Relaxed structures: Cd2Zn2S3Se

In Cd2Zn2S3Se, every Cd atom was replaced by Mg or Hg. Each began in the structure of Cd2Zn2S3Se, and the atoms and the lattice relaxed within its symmetry.

Mg2Zn2S3Se (Pm), relaxed in PBE (VASP):
{"group": "Pm", "cell": {"a": 6.529, "b": 3.989, "c": 6.908, "beta": 90.02}, "sites": [["Mg", "1a", 0.4933, 0, 0.1563], ["Mg", "1b", 0.4947, 0.5, 0.6771], ["S", "1a", 0.116, 0, 0.1633], ["S", "1a", 0.6323, 0, 0.8316], ["S", "1b", 0.1147, 0.5, 0.67], ["Se", "1b", 0.6339, 0.5, 0.3353], ["Zn", "1a", 0.9951, 0, 0.8327], ["Zn", "1b", 0.012, 0.5, 0.3336]]}

Hg2Zn2S3Se (Pm), held on the lattice of Cd2Zn2S3Se, relaxed in PBE (VASP):
{"group": "Pm", "cell": {"a": 6.729, "b": 4.05, "c": 7.016, "beta": 90.03}, "sites": [["Hg", "1a", 0.483, 0, 0.157], ["Hg", "1b", 0.4832, 0.5, 0.676], ["S", "1a", 0.1061, 0, 0.164], ["S", "1a", 0.65, 0, 0.8312], ["S", "1b", 0.1052, 0.5, 0.6695], ["Se", "1b", 0.6509, 0.5, 0.3357], ["Zn", "1a", 0.9981, 0, 0.833], ["Zn", "1b", 0.0155, 0.5, 0.3338]]}
